Relaxed structures: AlBN2

Hydrostatic pressure was applied to AlBN2. The atoms and the lattice relaxed at each pressure.

AlBN2 (Pmm2), at 1.5 GPa, relaxed in r2SCAN+D3(BJ) (VASP):
{"group": "Pmm2", "cell": {"a": 2.743, "b": 6.55, "c": 9.919}, "sites": [["Al", "1b", 0, 0.5, 0.5382], ["Al", "1c", 0.5, 0, 0.2252], ["Al", "1c", 0.5, 0, 0.7293], ["Al", "1d", 0.5, 0.5, 0.258], ["B", "1a", 0, 0, 0.4757], ["B", "1a", 0, 0, 0.9761], ["B", "1b", 0, 0.5, 0.0066], ["B", "1d", 0.5, 0.5, 0.7912], ["N", "1a", 0, 0, 0.3325], ["N", "1a", 0, 0, 0.8336], ["N", "1b", 0, 0.5, 0.1503], ["N", "1b", 0, 0.5, 0.7203], ["N", "1c", 0.5, 0, 0.0466], ["N", "1c", 0.5, 0, 0.5476], ["N", "1d", 0.5, 0.5, 0.4334], ["N", "1d", 0.5, 0.5, 0.9356]]}

AlBN2 (Pmm2), at 1.5 GPa, relaxed in rev-vdW-DF2 (Quantum ESPRESSO):
{"group": "Pmm2", "cell": {"a": 2.762, "b": 6.505, "c": 9.993}, "sites": [["Al", "1b", 0, 0.5, 0.5374], ["Al", "1c", 0.5, 0, 0.2261], ["Al", "1c", 0.5, 0, 0.7304], ["Al", "1d", 0.5, 0.5, 0.2567], ["B", "1a", 0, 0, 0.4768], ["B", "1a", 0, 0, 0.9773], ["B", "1b", 0, 0.5, 0.0052], ["B", "1d", 0.5, 0.5, 0.7903], ["N", "1a", 0, 0, 0.334], ["N", "1a", 0, 0, 0.8351], ["N", "1b", 0, 0.5, 0.1485], ["N", "1b", 0, 0.5, 0.7199], ["N", "1c", 0.5, 0, 0.0473], ["N", "1c", 0.5, 0, 0.5483], ["N", "1d", 0.5, 0.5, 0.4322], ["N", "1d", 0.5, 0.5, 0.9345]]}

AlBN2 (Pmm2), at 3 GPa, relaxed in r2SCAN+D3(BJ) (VASP):
{"group": "Pmm2", "cell": {"a": 2.736, "b": 6.367, "c": 9.911}, "sites": [["Al", "1b", 0, 0.5, 0.5384], ["Al", "1c", 0.5, 0, 0.2246], ["Al", "1c", 0.5, 0, 0.7291], ["Al", "1d", 0.5, 0.5, 0.2586], ["B", "1a", 0, 0, 0.4753], ["B", "1a", 0, 0, 0.9759], ["B", "1b", 0, 0.5, 0.0068], ["B", "1d", 0.5, 0.5, 0.7915], ["N", "1a", 0, 0, 0.3323], ["N", "1a", 0, 0, 0.8335], ["N", "1b", 0, 0.5, 0.1505], ["N", "1b", 0, 0.5, 0.7205], ["N", "1c", 0.5, 0, 0.0463], ["N", "1c", 0.5, 0, 0.5474], ["N", "1d", 0.5, 0.5, 0.4336], ["N", "1d", 0.5, 0.5, 0.9358]]}

AlBN2 (Pmm2), at 3 GPa, relaxed in rev-vdW-DF2 (Quantum ESPRESSO):
{"group": "Pmm2", "cell": {"a": 2.755, "b": 6.317, "c": 9.984}, "sites": [["Al", "1b", 0, 0.5, 0.5379], ["Al", "1c", 0.5, 0, 0.2252], ["Al", "1c", 0.5, 0, 0.7299], ["Al", "1d", 0.5, 0.5, 0.2576], ["B", "1a", 0, 0, 0.4762], ["B", "1a", 0, 0, 0.9769], ["B", "1b", 0, 0.5, 0.0057], ["B", "1d", 0.5, 0.5, 0.7909], ["N", "1a", 0, 0, 0.3334], ["N", "1a", 0, 0, 0.8348], ["N", "1b", 0, 0.5, 0.149], ["N", "1b", 0, 0.5, 0.7203], ["N", "1c", 0.5, 0, 0.0466], ["N", "1c", 0.5, 0, 0.5478], ["N", "1d", 0.5, 0.5, 0.4327], ["N", "1d", 0.5, 0.5, 0.935]]}

AlBN2 (Pmm2), at 4.5 GPa, relaxed in r2SCAN+D3(BJ) (VASP):
{"group": "Pmm2", "cell": {"a": 2.729, "b": 6.224, "c": 9.903}, "sites": [["Al", "1b", 0, 0.5, 0.5387], ["Al", "1c", 0.5, 0, 0.2239], ["Al", "1c", 0.5, 0, 0.7289], ["Al", "1d", 0.5, 0.5, 0.2592], ["B", "1a", 0, 0, 0.475], ["B", "1a", 0, 0, 0.9757], ["B", "1b", 0, 0.5, 0.0071], ["B", "1d", 0.5, 0.5, 0.7919], ["N", "1a", 0, 0, 0.332], ["N", "1a", 0, 0, 0.8334], ["N", "1b", 0, 0.5, 0.1508], ["N", "1b", 0, 0.5, 0.7207], ["N", "1c", 0.5, 0, 0.0459], ["N", "1c", 0.5, 0, 0.5472], ["N", "1d", 0.5, 0.5, 0.4339], ["N", "1d", 0.5, 0.5, 0.9361]]}

AlBN2 (Pmm2), at 4.5 GPa, relaxed in rev-vdW-DF2 (Quantum ESPRESSO):
{"group": "Pmm2", "cell": {"a": 2.748, "b": 6.173, "c": 9.976}, "sites": [["Al", "1b", 0, 0.5, 0.5384], ["Al", "1c", 0.5, 0, 0.2243], ["Al", "1c", 0.5, 0, 0.7295], ["Al", "1d", 0.5, 0.5, 0.2585], ["B", "1a", 0, 0, 0.4756], ["B", "1a", 0, 0, 0.9764], ["B", "1b", 0, 0.5, 0.0062], ["B", "1d", 0.5, 0.5, 0.7915], ["N", "1a", 0, 0, 0.3329], ["N", "1a", 0, 0, 0.8344], ["N", "1b", 0, 0.5, 0.1495], ["N", "1b", 0, 0.5, 0.7207], ["N", "1c", 0.5, 0, 0.046], ["N", "1c", 0.5, 0, 0.5474], ["N", "1d", 0.5, 0.5, 0.4332], ["N", "1d", 0.5, 0.5, 0.9355]]}
